Relaxed structures: Zr5PtFe4

In Zr5PtFe4, the spins of the Fe atoms were started parallel, alternating in sign from one plane of Fe to the next, or absent. The atoms, the lattice and the sizes of the moments relaxed in each state.

Zr5PtFe4 (P4/mmm), spins ferromagnetic, relaxed in PBEsol (VASP):
{"group": "P4/mmm", "cell": {"a": 3.154, "c": 16.012}, "sites": [["Fe", "2h", 0.5, 0.5, 0.0969], ["Fe", "2h", 0.5, 0.5, 0.2933], ["Pt", "1d", 0.5, 0.5, 0.5], ["Zr", "1a", 0, 0, 0], ["Zr", "2g", 0, 0, 0.1946], ["Zr", "2g", 0, 0, 0.389]]}

Zr5PtFe4 (P4/mmm), spins ferromagnetic, relaxed in rMS-RPBEl (VASP) (doubtful):
{"group": "P4/mmm", "cell": {"a": 3.217, "c": 16.073}, "sites": [["Fe", "2h", 0.5, 0.5, 0.0983], ["Fe", "2h", 0.5, 0.5, 0.2982], ["Pt", "1d", 0.5, 0.5, 0.5], ["Zr", "1a", 0, 0, 0], ["Zr", "2g", 0, 0, 0.1957], ["Zr", "2g", 0, 0, 0.3914]]}

Zr5PtFe4 (started in P4/mmm), spins alternating (100) planes, relaxed in PBEsol (VASP):
{"group": "Pmmm", "cell": {"a": 3.108, "b": 3.112, "c": 16.365}, "sites": [["Fe", "2t", 0.5, 0.5, 0.0961], ["Fe", "2t", 0.5, 0.5, 0.2889], ["Pt", "1h", 0.5, 0.5, 0.5], ["Zr", "1a", 0, 0, 0], ["Zr", "2q", 0, 0, 0.1924], ["Zr", "2q", 0, 0, 0.3864]]}

Zr5PtFe4 (P4/mmm), spins alternating (110) planes, relaxed in PBEsol (VASP):
{"group": "P4/mmm", "cell": {"a": 3.104, "c": 16.419}, "sites": [["Fe", "2h", 0.5, 0.5, 0.0959], ["Fe", "2h", 0.5, 0.5, 0.2884], ["Pt", "1d", 0.5, 0.5, 0.5], ["Zr", "1a", 0, 0, 0], ["Zr", "2g", 0, 0, 0.192], ["Zr", "2g", 0, 0, 0.3857]]}

Zr5PtFe4 (P4/mmm), no spin, relaxed in PBEsol (VASP):
{"group": "P4/mmm", "cell": {"a": 3.113, "c": 16.342}, "sites": [["Fe", "2h", 0.5, 0.5, 0.0961], ["Fe", "2h", 0.5, 0.5, 0.289], ["Pt", "1d", 0.5, 0.5, 0.5], ["Zr", "1a", 0, 0, 0], ["Zr", "2g", 0, 0, 0.1925], ["Zr", "2g", 0, 0, 0.3866]]}

Zr5PtFe4 (P4/mmm), no spin, relaxed in rMS-RPBEl (VASP):
{"group": "P4/mmm", "cell": {"a": 3.147, "c": 16.477}, "sites": [["Fe", "2h", 0.5, 0.5, 0.0963], ["Fe", "2h", 0.5, 0.5, 0.29], ["Pt", "1d", 0.5, 0.5, 0.5], ["Zr", "1a", 0, 0, 0], ["Zr", "2g", 0, 0, 0.1932], ["Zr", "2g", 0, 0, 0.3885]]}
